Crystal record: Sn5Se2Te3 (R-3m)

This crystal was modelled from Ge5Se2Te3 (R-3m; itself made from GeTe by substitution) by replacing Ge by Sn.

VASP relaxed the cell in r2SCAN, with PBE PAW potentials (Se, Sn_d, Te), a 500 eV cutoff, Gaussian smearing of 0.1 eV. A copy was also relaxed with PBEsol (VASP) and the machine-learned potential PET-OMat-S.

Computing times, on virtual CPUs of a shared AMD EPYC server
Method | k-points | One run
r2SCAN (VASP) | 9×9×9 | 3.7 min on 16 CPUs
PBEsol (VASP) | 9×9×9 | 3.9 min on 8 CPUs
PET-OMat-S | n/a | under 1 s on 1 CPU
One run is the wall time to compute the 10-atom cell from scratch, at fixed geometry with those k-points, plus any analysis of its bands, orbitals and charges, which differs between methods.

The crystal is trigonal, R-3m (No. 166, hexagonal axes), with a = 4.409 Å, c = 53.810 Å. Its sites are Sn 6c (0, 0, 0.2017), 6c (0, 0, 0.3949), 3a (0, 0, 0); Se 6c (0, 0, 0.3024); Te 6c (0, 0, 0.0967), 3b (0, 0, 1/2).

At 0 K, PET-OMat-S finds it unstable, with imaginary vibration at the zone centre (down to 38i cm⁻¹).

Method | Formation energy (eV/atom) | Volume per atom (Å³) | Bulk modulus (GPa)
r2SCAN | −0.315 | 30.19 | n/a
PBEsol | −0.348 | 29.08 | n/a
PET-OMat-S | −0.349 | 30.71 | 40

It has no band gap in r2SCAN.